Computed properties of YTaBr7Cl (P1)

YTaBr7Cl was modelled from YTaCl8 (P2; itself made from HfCl4 by substitution) by replacing 87.5% of the Cl by Br in an ordered pattern.

Method
We optimised the atoms and lattice with plane-wave PBE+D3(BJ) in VASP. We then ran the hybrid HSE06@PBE (GPAW) on the result. For comparison we relaxed it with the machine-learned potential PET-OMat-S+D3(BJ).

Computing times, on virtual CPUs of a shared server
Method | k-points | One run
PBE+D3(BJ) (VASP) | 4×3×4 | not given
r2SCAN+rVV10 (VASP) | 4×3×4 | not given
HSE06@PBE (GPAW) | 2×2×2 | 1.8 min on 2 CPUs
PET-OMat-S+D3(BJ) | n/a | under 1 s on 1 CPU
One run is the wall time to compute the 10-atom cell from scratch, at fixed geometry with those k-points, plus any analysis of its bands, orbitals and charges, which differs between methods.

The formation energy's elemental references include the Br2 molecule.

Structure
The crystal is triclinic (P1). Its primitive cell in extended XYZ format, in Å:
10
Lattice="6.4966 -0.0355 0.2347 -0.0422 7.7878 -0.0054 -1.8783 0.0058 6.2739" pbc="T T T"
Br 1.166 4.902 1.791
Br 4.558 6.686 1.848
Br -0.082 6.725 4.696
Br 3.202 0.871 5.088
Br 1.368 0.948 1.431
Br 4.647 3.103 1.811
Br -0.055 3.149 4.689
Cl 3.496 4.767 4.625
Y 2.309 2.537 3.282
Ta 5.52 5.085 3.371

Y has 5 Br at 2.61 to 3.02 and 1 Cl at 2.86 Å; Ta has 5 Br at 2.41 to 2.67 and 1 Cl at 2.40 Å.

Properties
Property | Method and value
Band gap (eV) | PBE+D3(BJ) gives 1.48, HSE06@PBE gives 2.82
Formation energy (eV/atom) | PBE+D3(BJ) gives −1.524, PET-OMat-S+D3(BJ) gives −1.603
Volume per atom (Å³) | PBE+D3(BJ) gives 32.09, PET-OMat-S+D3(BJ) gives 32.14
Bulk modulus (GPa) | PET-OMat-S+D3(BJ) gives 11

In PBE+D3(BJ) the gap is indirect; the valence edge is mainly Br p; the conduction edge is mainly Ta d.

Stability
At 0 K, PET-OMat-S+D3(BJ) finds no imaginary vibration in a supercell of 80 atoms.